Relaxed structures: Ti2GaN

In Ti2GaN, one Ga atom in 8 was replaced by Sb or Au. All runs used one cell of 32 atoms, in which the atoms and the lattice relaxed.

Sb substituting for Ga in Ti2GaN (P63/mmc), 1 in 8, relaxed in r2SCAN:
{"group": "P-6m2", "cell": {"a": 6.011, "c": 13.337}, "sites": [["Ga", "1f", "2/3", "1/3", 0.5], ["Ga", "3j", 0.5014, 0.0028, 0], ["Ga", "3k", 0.1668, 0.3337, 0.5], ["N", "2h", "1/3", "2/3", 0.2527], ["N", "6n", 0.333, 0.1665, 0.2521], ["Sb", "1a", 0, 0, 0], ["Ti", "2g", 0, 0, 0.3381], ["Ti", "2i", "2/3", "1/3", 0.1642], ["Ti", "6n", 0.1681, 0.3361, 0.1651], ["Ti", "6n", 0.5003, 0.0006, 0.3379]]}

Sb substituting for Ga in Ti2GaN (P63/mmc), 1 in 8, relaxed in PBEsol:
{"group": "P-6m2", "cell": {"a": 5.971, "c": 13.266}, "sites": [["Ga", "1f", "2/3", "1/3", 0.5], ["Ga", "3j", 0.5014, 0.0028, 0], ["Ga", "3k", 0.1668, 0.3337, 0.5], ["N", "2h", "1/3", "2/3", 0.2525], ["N", "6n", 0.333, 0.1665, 0.2519], ["Sb", "1a", 0, 0, 0], ["Ti", "2g", 0, 0, 0.3376], ["Ti", "2i", "2/3", "1/3", 0.1646], ["Ti", "6n", 0.1679, 0.3358, 0.1654], ["Ti", "6n", 0.5003, 0.0005, 0.3374]]}

Sb substituting for Ga in Ti2GaN (P63/mmc), 1 in 8, relaxed in HSE06:
{"group": "P-6m2", "cell": {"a": 5.971, "c": 13.356}, "sites": [["Ga", "1f", "2/3", "1/3", 0.5], ["Ga", "3j", 0.5016, 0.0032, 0], ["Ga", "3k", 0.167, 0.334, 0.5], ["N", "2h", "1/3", "2/3", 0.2525], ["N", "6n", 0.3329, 0.1664, 0.2521], ["Sb", "1a", 0, 0, 0], ["Ti", "2g", 0, 0, 0.3375], ["Ti", "2i", "2/3", "1/3", 0.1647], ["Ti", "6n", 0.1677, 0.3354, 0.1654], ["Ti", "6n", 0.5002, 0.0004, 0.337]]}

Au substituting for Ga in Ti2GaN (P63/mmc), 1 in 8, relaxed in r2SCAN:
{"group": "P-6m2", "cell": {"a": 6.008, "c": 13.288}, "sites": [["Au", "1a", 0, 0, 0], ["Ga", "1f", "2/3", "1/3", 0.5], ["Ga", "3j", 0.5034, 0.0068, 0], ["Ga", "3k", 0.1663, 0.3326, 0.5], ["N", "2h", "1/3", "2/3", 0.2503], ["N", "6n", 0.3343, 0.1672, 0.2506], ["Ti", "2g", 0, 0, 0.3365], ["Ti", "2i", "2/3", "1/3", 0.1653], ["Ti", "6n", 0.1671, 0.3343, 0.1655], ["Ti", "6n", 0.5001, 0.0001, 0.3379]]}

Au substituting for Ga in Ti2GaN (P63/mmc), 1 in 8, relaxed in PBEsol:
{"group": "P-6m2", "cell": {"a": 5.968, "c": 13.224}, "sites": [["Au", "1a", 0, 0, 0], ["Ga", "1f", "2/3", "1/3", 0.5], ["Ga", "3j", 0.5031, 0.0062, 0], ["Ga", "3k", 0.1665, 0.3331, 0.5], ["N", "2h", "1/3", "2/3", 0.2506], ["N", "6n", 0.3343, 0.1671, 0.2507], ["Ti", "2g", 0, 0, 0.3361], ["Ti", "2i", "2/3", "1/3", 0.1655], ["Ti", "6n", 0.1671, 0.3342, 0.1658], ["Ti", "6n", 0.5001, 0.0001, 0.3373]]}

Au substituting for Ga in Ti2GaN (P63/mmc), 1 in 8, relaxed in r2SCAN+SOC:
{"group": "P-6m2", "cell": {"a": 6.007, "c": 13.284}, "sites": [["Au", "1a", 0, 0, 0], ["Ga", "1f", "2/3", "1/3", 0.5], ["Ga", "3j", 0.5035, 0.007, 0], ["Ga", "3k", 0.1663, 0.3326, 0.5], ["N", "2h", "1/3", "2/3", 0.2502], ["N", "6n", 0.3343, 0.1671, 0.2505], ["Ti", "2g", 0, 0, 0.3364], ["Ti", "2i", "2/3", "1/3", 0.1653], ["Ti", "6n", 0.1671, 0.3341, 0.1652], ["Ti", "6n", 0.5, 0, 0.3379]]}

Au substituting for Ga in Ti2GaN (P63/mmc), 1 in 8, relaxed in HSE06:
{"group": "P-6m2", "cell": {"a": 5.976, "c": 13.288}, "sites": [["Au", "1a", 0, 0, 0], ["Ga", "1f", "2/3", "1/3", 0.5], ["Ga", "3j", 0.503, 0.0059, 0], ["Ga", "3k", 0.1664, 0.3329, 0.5], ["N", "2h", "1/3", "2/3", 0.2501], ["N", "6n", 0.3345, 0.1673, 0.2505], ["Ti", "2g", 0, 0, 0.3358], ["Ti", "2i", "2/3", "1/3", 0.166], ["Ti", "6n", 0.1672, 0.3343, 0.1662], ["Ti", "6n", 0.5001, 0.0001, 0.3375]]}
